Relaxed structures: Pt2Ni6GeSi3

One point defect at a time was put into Pt2Ni6GeSi3: Si vacancy (site 2 of 3); Ni vacancy (site 1 of 6); Pt vacancy (next to 7 Ni, 1 Pt and 5 Si). The perfect cell has 24 atoms. Its lattice was held, and the atoms relaxed.

A neutral Si vacancy (site 2 of 3) in Pt2Ni6GeSi3 (Pm), 24-atom cell, relaxed in PBEsol:
23
Lattice="-5.3194 3.7386 -0.0198 5.3194 3.7386 0.0198 -0.0244 -3.7386 -7.1802" pbc="T T T"
Ni -1.826 -1.887 -6.779
Ni -1.826 1.887 -6.779
Si 1.278 -1.871 -6.395
Si 1.278 1.871 -6.395
Pt -0.188 0 -5.862
Pt -0.23 3.739 -5.899
Ni -2.928 0 -5.06
Ni 2.428 0 -5.017
Si -1.57 1.861 -4.488
Si 3.749 1.878 -4.469
Ni -4.471 1.875 -4.104
Ni 0.848 1.864 -4.084
Pt -0.865 3.739 -3.147
Pt -1.061 0 -3.036
Ge 1.363 0 -2.696
Ge 1.577 3.739 -2.675
Ni 2.824 1.779 -2.065
Ni -2.495 1.96 -2.085
Ni 0.244 1.903 -1.325
Ni 0.244 5.574 -1.325
Si -1.272 3.739 -0.827
Ni -3.486 3.739 -0.439
Ni 2.021 3.739 -0.408

A neutral Ni vacancy (site 1 of 6) in Pt2Ni6GeSi3 (Pm), 24-atom cell, relaxed in PBEsol:
23
Lattice="-5.3194 3.7386 -0.0198 5.3194 3.7386 0.0198 -0.0244 -3.7386 -7.1802" pbc="T T T"
Ni -1.821 -1.877 -6.761
Ni -1.821 1.877 -6.761
Si 1.298 -1.876 -6.348
Si 1.298 1.876 -6.348
Pt -0.13 3.739 -5.853
Pt -0.194 0 -5.819
Ni 2.431 0 -5.086
Si -1.731 1.83 -4.473
Si 3.588 1.908 -4.453
Ni -4.36 1.862 -4.079
Ni 0.959 1.877 -4.059
Pt -0.975 0 -3.175
Pt -0.935 3.739 -3.197
Ge 1.486 0 -2.728
Ge 1.516 3.739 -2.732
Ni -2.498 1.879 -2.073
Ni 2.822 1.86 -2.053
Ni 0.213 1.852 -1.303
Ni 0.213 5.625 -1.303
Si -1.216 3.739 -0.827
Si 4.069 3.739 -0.802
Ni -3.441 3.739 -0.434
Ni 1.824 3.739 -0.418

A neutral Pt vacancy (next to 7 Ni, 1 Pt and 5 Si) in Pt2Ni6GeSi3 (Pm), 24-atom cell, relaxed in PBEsol:
23
Lattice="-5.3194 3.7386 -0.0198 5.3194 3.7386 0.0198 -0.0244 -3.7386 -7.1802" pbc="T T T"
Ni -1.833 -1.852 -6.764
Ni -1.833 1.852 -6.764
Si 1.262 -1.84 -6.341
Si 1.262 1.84 -6.341
Pt -0.19 3.739 -5.89
Ni -2.871 0 -5.067
Ni 2.358 0 -5.122
Si -1.539 1.857 -4.523
Si 3.781 1.881 -4.503
Ni -4.467 1.856 -4.097
Ni 0.853 1.882 -4.077
Pt -0.884 0 -3.196
Pt -1.027 3.739 -3.125
Ge 1.461 3.739 -2.752
Ge 1.549 0 -2.743
Ni -2.502 1.808 -2.077
Ni 2.818 1.931 -2.057
Ni 0.193 1.784 -1.255
Ni 0.193 5.693 -1.255
Si 3.945 3.739 -0.821
Si -0.989 3.739 -0.68
Ni -3.316 3.739 -0.433
Ni 1.659 3.739 -0.419
